Triclinic CoNbVO6 from first principles

CoNbVO6 was built from CuV2O6 (P-1) by replacing 50% of the V by Nb in an ordered pattern, then replacing Cu by Co.

PBEsol: plane-wave DFT (our DFT code), gave the structure
HSE06: hybrid DFT (our DFT code), relaxed for itself
SevenNet-l3i5: machine-learned potential, relaxed for itself

Computing times, on virtual CPUs of a shared Intel Xeon server
Method | k-points | One run
PBEsol (our DFT code) | 9×7×5 | 5 min on 6 CPUs
r2SCAN (VASP) | 9×7×5 | not given
HSE06 (our DFT code) | 9×7×5 | 6.7 min on 16 CPUs
SevenNet-l3i5 | n/a | 1.3 s on 1 CPU
PBEsol+DMFT (w2dynamics) | 10×8×6 | not given
One run is the wall time to compute the 9-atom cell from scratch, at fixed geometry with those k-points, plus any analysis of its bands, orbitals and charges, which differs between methods. DMFT's k-points and times are for primitive cells, which can have fewer atoms, and one run covers its bands and all the iterations of its loop.

The cell's proportions changed by 30% as it relaxed. The relaxed crystal lies within 0.1 Å of the higher symmetry Cm. In a test of crystals so near a higher symmetry, about one in twenty had stopped over 1 meV per atom short of its minimum. Bulk CoNbVO6 was computed with parallel spins. At its relaxed geometry under PBEsol, the lower of two antiparallel starts ends within 15 meV per magnetic atom, so the true order is left open.

The crystal is triclinic, P1 (No. 1), with a = 3.603 Å, b = 5.047 Å, c = 6.499 Å, α = 68.2°, β = 89.9°, γ = 69.2°. Its sites are O (0.020, 0.960, 0.729), (0.971, 0.056, 0.283), (0.357, 0.282, 0.911), (0.661, 0.686, 0.103), (0.309, 0.383, 0.425), (0.689, 0.623, 0.547); Nb (0.187, 0.625, 0.651); V (0.812, 0.379, 0.344); Co (0.993, 0.006, 0.006).

At 0 K, PBEsol finds no imaginary vibration at the zone centre.

Band gap (eV): PBEsol gives 0.10, HSE06 gives 3.32
Formation energy (eV/atom): PBEsol gives −2.077, HSE06 gives −2.332
Spin moment per atom (μB): PBEsol gives 0.33, HSE06 gives 0.33
Volume per atom (Å³): PBEsol gives 11.27, HSE06 gives 12.21, SevenNet-l3i5 gives 12.24
Bulk modulus (GPa): SevenNet-l3i5 gives 84

The PBEsol gap is so narrow that the bands may be crossed or inverted. BEEF-vdW in the program VASP has no result, as its relaxation didn't settle in 14 steps. Dynamical mean-field theory (PBEsol+DMFT in w2dynamics; U = 8.1 eV and J = 0.88 eV on Co d; U = 5.8 eV and J = 0.64 eV on V d; a static U of 8 eV on O p) describes the paramagnet at 600 K. Such results depend on U and J, and a gap is typically 0.6 eV off. The paramagnet is an insulator, whose states are 77% V and Co d just below the gap and 80% just above. It has a gap of about 1.9 eV and unscreened d moments of up to 2.8 μB.